Crystal record: MoReS3Se (P-6m2)

The starting structure is that of MoS2 (P6_3/mmc), with 1/2 of the Mo replaced by Re and 1/4 of the S replaced by Se in one ordered arrangement.

We optimised the atoms and lattice with plane-wave PBE+D3(BJ) in VASP, keeping the symmetry.

Computing times, on virtual CPUs of a shared server
Method | k-points | One run
PBE+D3(BJ) (VASP) | 11×11×1 | 4.6 min on 1 CPU
r2SCAN+rVV10 (VASP) | 11×11×1 | 35 min on 2 CPUs
One run is the wall time to compute the 12-atom cell from scratch, at fixed geometry with those k-points, plus any analysis of its bands, orbitals and charges, which differs between methods.

A machine-learned potential finds that this structure, once disturbed, distorts and gains at least 5 meV per atom. The density of states is a broadened average over interpolated bands, and can be 20% or more from the value at the Fermi level itself. The formation energy's elemental references include the S8 molecule.

Method | Formation energy (eV/atom) | Volume per atom (Å³) | Density of states within 0.4 eV of E_F (states/eV per atom)
PBE+D3(BJ) | −0.629 | 17.55 | 0.39

It has no band gap in PBE+D3(BJ), and the states at the Fermi level are mainly Re d.

The crystal is hexagonal (P-6m2). Its primitive cell in POSCAR format:
MoReS3Se
1.0
1.5689 -2.7174 0
1.5689 2.7174 0
0 0 24.6928
S Se Mo Re
6 2 2 2
Direct
0.3333 0.6667 0.0637
0.6667 0.3333 0.3186
0.3333 0.6667 0.9363
0.6667 0.3333 0.6814
0.3333 0.6667 0.5636
0.3333 0.6667 0.4364
0.6667 0.3333 0.1825
0.6667 0.3333 0.8175
0.6667 0.3333 0
0.6667 0.3333 0.5
0.3333 0.6667 0.2572
0.3333 0.6667 0.7428